Relaxed structures: As2Te3

Sheets with different numbers of (0001) layers were taken from layered As2Te3, stacked as in the bulk. Each sheet stands free in vacuum, and its atoms and in-plane lattice relaxed.

As2Te3 (R-3m), relaxed in rVV10 (Quantum ESPRESSO) (doubtful: two programs disagree under rVV10):
{"group": "R-3m", "cell": {"a": 4.152, "c": 29.25}, "sites": [["As", "6c", 0, 0, 0.3975], ["Te", "3a", 0, 0, 0], ["Te", "6c", 0, 0, 0.2143]]}

As2Te3 (R-3m), relaxed in LDA (VASP):
{"group": "R-3m", "cell": {"a": 4.035, "c": 28.223}, "sites": [["As", "6c", 0, 0, 0.3973], ["Te", "3a", 0, 0, 0], ["Te", "6c", 0, 0, 0.2129]]}

A sheet of As2Te3 (R-3m), 1 layer, relaxed in HSE06+D3 (VASP):
5
Lattice="3.9975 0 0 -1.9988 3.462 0 0 0 19.9925" pbc="T T F"
Te 0 2.308 6.572
As 1.999 1.154 8.149
Te 0 0 9.996
As 0 2.308 11.843
Te 1.999 1.154 13.421

A sheet of As2Te3 (R-3m), 1 layer, relaxed in rVV10 (Quantum ESPRESSO):
5
Lattice="4.094 0 0 -2.047 3.5455 0 0 0 19.9925" pbc="T T F"
Te 0 2.364 6.478
As 2.047 1.182 8.095
Te 0 0 9.996
As 0 2.364 11.897
Te 2.047 1.182 13.514

A sheet of As2Te3 (R-3m), 1 layer, relaxed in r2SCAN+D3(BJ) (our DFT code):
5
Lattice="4.0231 0 0 -2.0115 3.4841 0 0 0 19.9925" pbc="T T F"
Te 0 2.323 6.549
As 2.012 1.161 8.143
Te 0 0 9.996
As 0 2.323 11.85
Te 2.012 1.161 13.444

A sheet of As2Te3 (R-3m), 1 layer, relaxed in LDA (VASP):
5
Lattice="3.9778 0 0 -1.9889 3.4449 0 0 0 19.9925" pbc="T T F"
Te 0 2.297 6.576
As 1.989 1.148 8.169
Te 0 0 9.996
As 0 2.297 11.823
Te 1.989 1.148 13.416

A sheet of As2Te3 (R-3m), 2 layers, relaxed in HSE06+D3 (VASP) (doubtful: two programs disagree under rVV10):
10
Lattice="4.0076 0 0 -2.0038 3.4707 0 0 0 29.8033" pbc="T T F"
Te 0 2.314 6.571
As 2.004 1.157 8.14
Te 0 0 9.982
As 0 2.314 11.817
Te 2.004 1.157 13.4
Te 0 0 16.403
As 0 2.314 17.986
Te 2.004 1.157 19.822
As 0 0 21.664
Te 0 2.314 23.232

A sheet of As2Te3 (R-3m), 2 layers, relaxed in rVV10 (Quantum ESPRESSO) (doubtful: two programs disagree under rVV10):
10
Lattice="4.1188 0 0 -2.0594 3.567 0 0 0 29.8033" pbc="T T F"
Te 0 2.378 6.477
As 2.059 1.189 8.076
Te 0 0 9.979
As 0 2.378 11.864
Te 2.059 1.189 13.49
Te 0 0 16.313
As 0 2.378 17.939
Te 2.059 1.189 19.824
As 0 0 21.727
Te 0 2.378 23.326

A sheet of As2Te3 (R-3m), 2 layers, relaxed in r2SCAN+D3(BJ) (our DFT code) (doubtful: two programs disagree under rVV10):
10
Lattice="4.0336 0 0 -2.0168 3.4932 0 0 0 29.8033" pbc="T T F"
Te 0 2.329 6.506
As 2.017 1.164 8.091
Te 0 0 9.942
As 0 2.329 11.783
Te 2.017 1.164 13.383
Te 0 0 16.42
As 0 2.329 18.02
Te 2.017 1.164 19.861
As 0 0 21.713
Te 0 2.329 23.297

A sheet of As2Te3 (R-3m), 2 layers, relaxed in LDA (VASP):
10
Lattice="4.0035 0 0 -2.0017 3.4671 0 0 0 29.8033" pbc="T T F"
Te 0 2.311 6.765
As 2.002 1.156 8.338
Te 0 0 10.162
As 0 2.311 11.975
Te 2.002 1.156 13.59
Te 0 0 16.213
As 0 2.311 17.828
Te 2.002 1.156 19.641
As 0 0 21.465
Te 0 2.311 23.038

A sheet of As2Te3 (R-3m), 3 layers, relaxed in HSE06+D3 (VASP) (doubtful: two programs disagree under rVV10):
15
Lattice="4.0093 0 0 -2.0047 3.4722 0 0 0 39.6142" pbc="T T F"
Te 0 2.315 6.533
As 2.005 1.157 8.1
Te 0 0 9.942
As 0 2.315 11.777
Te 2.005 1.157 13.359
Te 0 0 16.393
As 0 2.315 17.97
Te 2.005 1.157 19.807
As 0 0 21.644
Te 0 2.315 23.221
Te 2.005 1.157 26.255
As 0 0 27.837
Te 0 2.315 29.672
As 2.005 1.157 31.515
Te 0 0 33.082

A sheet of As2Te3 (R-3m), 3 layers, relaxed in rVV10 (Quantum ESPRESSO) (doubtful: two programs disagree under rVV10):
15
Lattice="4.1293 0 0 -2.0647 3.5761 0 0 0 39.6142" pbc="T T F"
Te 0 2.384 6.495
As 2.065 1.192 8.087
Te 0 0 9.989
As 0 2.384 11.868
Te 2.065 1.192 13.491
Te 0 0 16.305
As 0 2.384 17.917
Te 2.065 1.192 19.807
As 0 0 21.697
Te 0 2.384 23.309
Te 2.065 1.192 26.124
As 0 0 27.747
Te 0 2.384 29.626
As 2.065 1.192 31.528
Te 0 0 33.119

A sheet of As2Te3 (R-3m), 3 layers, relaxed in r2SCAN+D3(BJ) (our DFT code) (doubtful: two programs disagree under rVV10):
15
Lattice="4.0372 0 0 -2.0186 3.4963 0 0 0 39.6142" pbc="T T F"
Te 0 2.331 6.459
As 2.019 1.165 8.042
Te 0 0 9.893
As 0 2.331 11.731
Te 2.019 1.165 13.331
Te 0 0 16.373
As 0 2.331 17.966
Te 2.019 1.165 19.807
As 0 0 21.649
Te 0 2.331 23.241
Te 2.019 1.165 26.283
As 0 0 27.883
Te 0 2.331 29.722
As 2.019 1.165 31.572
Te 0 0 33.155

A sheet of As2Te3 (R-3m), 3 layers, relaxed in LDA (VASP):
15
Lattice="4.0129 0 0 -2.0065 3.4753 0 0 0 39.6142" pbc="T T F"
Te 0 2.317 6.957
As 2.006 1.158 8.524
Te 0 0 10.345
As 0 2.317 12.151
Te 2.006 1.158 13.765
Te 0 0 16.388
As 0 2.317 17.989
Te 2.006 1.158 19.807
As 0 0 21.625
Te 0 2.317 23.226
Te 2.006 1.158 25.849
As 0 0 27.463
Te 0 2.317 29.269
As 2.006 1.158 31.09
Te 0 0 32.657
